Relaxed structures: CuAl7

In CuAl7, every Cu atom was replaced by Ru, Ag or Ir. Each began in the structure of CuAl7, and the atoms and the lattice relaxed within its symmetry.

CuAl7 (Cmmm), relaxed in r2SCAN (our DFT code):
{"group": "Cmmm", "cell": {"a": 5.543, "b": 7.984, "c": 5.54}, "sites": [["Al", "2b", 0, 0.5, 0], ["Al", "2c", 0, 0.5, 0.5], ["Al", "2d", 0, 0, 0.5], ["Al", "8m", 0.25, 0.25, 0.2457], ["Cu", "2a", 0, 0, 0]]}

CuAl7 (Cmmm), relaxed in PBEsol (our DFT code):
{"group": "Cmmm", "cell": {"a": 5.551, "b": 8.012, "c": 5.556}, "sites": [["Al", "2b", 0, 0.5, 0], ["Al", "2c", 0, 0.5, 0.5], ["Al", "2d", 0, 0, 0.5], ["Al", "8m", 0.25, 0.25, 0.2451], ["Cu", "2a", 0, 0, 0]]}

CuAl7 (Cmmm), relaxed in SG4 (VASP):
{"group": "Cmmm", "cell": {"a": 5.554, "b": 8.014, "c": 5.554}, "sites": [["Al", "2b", 0, 0.5, 0], ["Al", "2c", 0, 0.5, 0.5], ["Al", "2d", 0, 0, 0.5], ["Al", "8m", 0.25, 0.25, 0.2451], ["Cu", "2a", 0, 0, 0]]}

CuAl7 (Cmmm), relaxed in LDA (GPAW):
{"group": "Cmmm", "cell": {"a": 5.514, "b": 7.93, "c": 5.524}, "sites": [["Al", "2b", 0, 0.5, 0], ["Al", "2c", 0, 0.5, 0.5], ["Al", "2d", 0, 0, 0.5], ["Al", "8m", 0.25, 0.25, 0.2447], ["Cu", "2a", 0, 0, 0]]}

CuAl7 (Cmmm), relaxed in r2SCAN+D3(BJ)+SOC (our DFT code):
{"group": "Cmmm", "cell": {"a": 5.508, "b": 7.936, "c": 5.512}, "sites": [["Al", "2b", 0, 0.5, 0], ["Al", "2c", 0, 0.5, 0.5], ["Al", "2d", 0, 0, 0.5], ["Al", "8m", 0.25, 0.25, 0.2457], ["Cu", "2a", 0, 0, 0]]}

CuAl7 (Cmmm), relaxed in HISS (our DFT code):
{"group": "Cmmm", "cell": {"a": 5.551, "b": 7.931, "c": 5.653}, "sites": [["Al", "2b", 0, 0.5, 0], ["Al", "2c", 0, 0.5, 0.5], ["Al", "2d", 0, 0, 0.5], ["Al", "8m", 0.25, 0.25, 0.2453], ["Cu", "2a", 0, 0, 0]]}

CuAl7 (Cmmm), relaxed in HSE06 (our DFT code):
{"group": "Cmmm", "cell": {"a": 5.564, "b": 7.968, "c": 5.668}, "sites": [["Al", "2b", 0, 0.5, 0], ["Al", "2c", 0, 0.5, 0.5], ["Al", "2d", 0, 0, 0.5], ["Al", "8m", 0.25, 0.25, 0.2452], ["Cu", "2a", 0, 0, 0]]}

RuAl7 (Cmmm), relaxed in SG4 (VASP):
{"group": "Cmmm", "cell": {"a": 5.479, "b": 7.851, "c": 5.59}, "sites": [["Al", "2b", 0, 0.5, 0], ["Al", "2c", 0, 0.5, 0.5], ["Al", "2d", 0, 0, 0.5], ["Al", "8m", 0.25, 0.25, 0.2426], ["Ru", "2a", 0, 0, 0]]}

RuAl7 (Cmmm), relaxed in LDA (GPAW):
{"group": "Cmmm", "cell": {"a": 5.448, "b": 7.789, "c": 5.548}, "sites": [["Al", "2b", 0, 0.5, 0], ["Al", "2c", 0, 0.5, 0.5], ["Al", "2d", 0, 0, 0.5], ["Al", "8m", 0.25, 0.25, 0.2425], ["Ru", "2a", 0, 0, 0]]}

RuAl7 (Cmmm), relaxed in r2SCAN+D3(BJ)+SOC (our DFT code):
{"group": "Cmmm", "cell": {"a": 5.475, "b": 7.795, "c": 5.531}, "sites": [["Al", "2b", 0, 0.5, 0], ["Al", "2c", 0, 0.5, 0.5], ["Al", "2d", 0, 0, 0.5], ["Al", "8m", 0.25, 0.25, 0.2437], ["Ru", "2a", 0, 0, 0]]}

RuAl7 (Cmmm), relaxed in HISS (our DFT code):
{"group": "Cmmm", "cell": {"a": 5.481, "b": 7.826, "c": 5.556}, "sites": [["Al", "2b", 0, 0.5, 0], ["Al", "2c", 0, 0.5, 0.5], ["Al", "2d", 0, 0, 0.5], ["Al", "8m", 0.25, 0.25, 0.2417], ["Ru", "2a", 0, 0, 0]]}

RuAl7 (Cmmm), relaxed in HSE06 (our DFT code):
{"group": "Cmmm", "cell": {"a": 5.493, "b": 7.848, "c": 5.588}, "sites": [["Al", "2b", 0, 0.5, 0], ["Al", "2c", 0, 0.5, 0.5], ["Al", "2d", 0, 0, 0.5], ["Al", "8m", 0.25, 0.25, 0.2415], ["Ru", "2a", 0, 0, 0]]}

AgAl7 (Cmmm), relaxed in SG4 (VASP):
{"group": "Cmmm", "cell": {"a": 5.621, "b": 8.214, "c": 5.634}, "sites": [["Ag", "2a", 0, 0, 0], ["Al", "2b", 0, 0.5, 0], ["Al", "2c", 0, 0.5, 0.5], ["Al", "2d", 0, 0, 0.5], ["Al", "8m", 0.25, 0.25, 0.2518]]}

AgAl7 (Cmmm), relaxed in r2SCAN+D3(BJ)+SOC (our DFT code):
{"group": "Cmmm", "cell": {"a": 5.584, "b": 8.146, "c": 5.597}, "sites": [["Ag", "2a", 0, 0, 0], ["Al", "2b", 0, 0.5, 0], ["Al", "2c", 0, 0.5, 0.5], ["Al", "2d", 0, 0, 0.5], ["Al", "8m", 0.25, 0.25, 0.2528]]}

AgAl7 (Cmmm), relaxed in HISS (our DFT code):
{"group": "Cmmm", "cell": {"a": 5.629, "b": 8.127, "c": 5.728}, "sites": [["Ag", "2a", 0, 0, 0], ["Al", "2b", 0, 0.5, 0], ["Al", "2c", 0, 0.5, 0.5], ["Al", "2d", 0, 0, 0.5], ["Al", "8m", 0.25, 0.25, 0.252]]}

AgAl7 (Cmmm), relaxed in HSE06 (our DFT code):
{"group": "Cmmm", "cell": {"a": 5.646, "b": 8.154, "c": 5.744}, "sites": [["Ag", "2a", 0, 0, 0], ["Al", "2b", 0, 0.5, 0], ["Al", "2c", 0, 0.5, 0.5], ["Al", "2d", 0, 0, 0.5], ["Al", "8m", 0.25, 0.25, 0.2518]]}

IrAl7 (Cmmm), relaxed in SG4 (VASP):
{"group": "Cmmm", "cell": {"a": 5.463, "b": 7.827, "c": 5.639}, "sites": [["Al", "2b", 0, 0.5, 0], ["Al", "2c", 0, 0.5, 0.5], ["Al", "2d", 0, 0, 0.5], ["Al", "8m", 0.25, 0.25, 0.2437], ["Ir", "2a", 0, 0, 0]]}

IrAl7 (Cmmm), relaxed in r2SCAN+D3(BJ)+SOC (our DFT code):
{"group": "Cmmm", "cell": {"a": 5.457, "b": 7.768, "c": 5.583}, "sites": [["Al", "2b", 0, 0.5, 0], ["Al", "2c", 0, 0.5, 0.5], ["Al", "2d", 0, 0, 0.5], ["Al", "8m", 0.25, 0.25, 0.2448], ["Ir", "2a", 0, 0, 0]]}

IrAl7 (Cmmm), relaxed in HISS (our DFT code):
{"group": "Cmmm", "cell": {"a": 5.424, "b": 7.782, "c": 5.678}, "sites": [["Al", "2b", 0, 0.5, 0], ["Al", "2c", 0, 0.5, 0.5], ["Al", "2d", 0, 0, 0.5], ["Al", "8m", 0.25, 0.25, 0.2421], ["Ir", "2a", 0, 0, 0]]}

IrAl7 (Cmmm), relaxed in HSE06 (our DFT code):
{"group": "Cmmm", "cell": {"a": 5.438, "b": 7.809, "c": 5.703}, "sites": [["Al", "2b", 0, 0.5, 0], ["Al", "2c", 0, 0.5, 0.5], ["Al", "2d", 0, 0, 0.5], ["Al", "8m", 0.25, 0.25, 0.2421], ["Ir", "2a", 0, 0, 0]]}

AgAl7 (Cmmm), held on the lattice of CuAl7, relaxed in r2SCAN (our DFT code):
{"group": "Cmmm", "cell": {"a": 5.541, "b": 7.984, "c": 5.541}, "sites": [["Ag", "2a", 0, 0, 0], ["Al", "2b", 0, 0.5, 0], ["Al", "2c", 0, 0.5, 0.5], ["Al", "2d", 0, 0, 0.5], ["Al", "8m", 0.25, 0.25, 0.2527]]}

AgAl7 (Cmmm), held on the lattice of CuAl7, relaxed in PBEsol (our DFT code):
{"group": "Cmmm", "cell": {"a": 5.553, "b": 8.012, "c": 5.556}, "sites": [["Ag", "2a", 0, 0, 0], ["Al", "2b", 0, 0.5, 0], ["Al", "2c", 0, 0.5, 0.5], ["Al", "2d", 0, 0, 0.5], ["Al", "8m", 0.25, 0.25, 0.2518]]}

AgAl7 (Cmmm), held on the lattice of CuAl7, relaxed in SG4 (VASP):
{"group": "Cmmm", "cell": {"a": 5.552, "b": 8.013, "c": 5.556}, "sites": [["Ag", "2a", 0, 0, 0], ["Al", "2b", 0, 0.5, 0], ["Al", "2c", 0, 0.5, 0.5], ["Al", "2d", 0, 0, 0.5], ["Al", "8m", 0.25, 0.25, 0.2518]]}

AgAl7 (Cmmm), held on the lattice of CuAl7, relaxed in LDA (GPAW):
{"group": "Cmmm", "cell": {"a": 5.514, "b": 7.929, "c": 5.524}, "sites": [["Ag", "2a", 0, 0, 0], ["Al", "2b", 0, 0.5, 0], ["Al", "2c", 0, 0.5, 0.5], ["Al", "2d", 0, 0, 0.5], ["Al", "8m", 0.25, 0.25, 0.2516]]}

AgAl7 (Cmmm), held on the lattice of CuAl7, relaxed in r2SCAN+D3(BJ)+SOC (our DFT code):
{"group": "Cmmm", "cell": {"a": 5.507, "b": 7.94, "c": 5.51}, "sites": [["Ag", "2a", 0, 0, 0], ["Al", "2b", 0, 0.5, 0], ["Al", "2c", 0, 0.5, 0.5], ["Al", "2d", 0, 0, 0.5], ["Al", "8m", 0.25, 0.25, 0.2528]]}

AgAl7 (Cmmm), held on the lattice of CuAl7, relaxed in HISS (our DFT code):
{"group": "Cmmm", "cell": {"a": 5.551, "b": 7.928, "c": 5.654}, "sites": [["Ag", "2a", 0, 0, 0], ["Al", "2b", 0, 0.5, 0], ["Al", "2c", 0, 0.5, 0.5], ["Al", "2d", 0, 0, 0.5], ["Al", "8m", 0.25, 0.25, 0.2521]]}

AgAl7 (Cmmm), held on the lattice of CuAl7, relaxed in HSE06 (our DFT code):
{"group": "Cmmm", "cell": {"a": 5.564, "b": 7.969, "c": 5.667}, "sites": [["Ag", "2a", 0, 0, 0], ["Al", "2b", 0, 0.5, 0], ["Al", "2c", 0, 0.5, 0.5], ["Al", "2d", 0, 0, 0.5], ["Al", "8m", 0.25, 0.25, 0.2518]]}
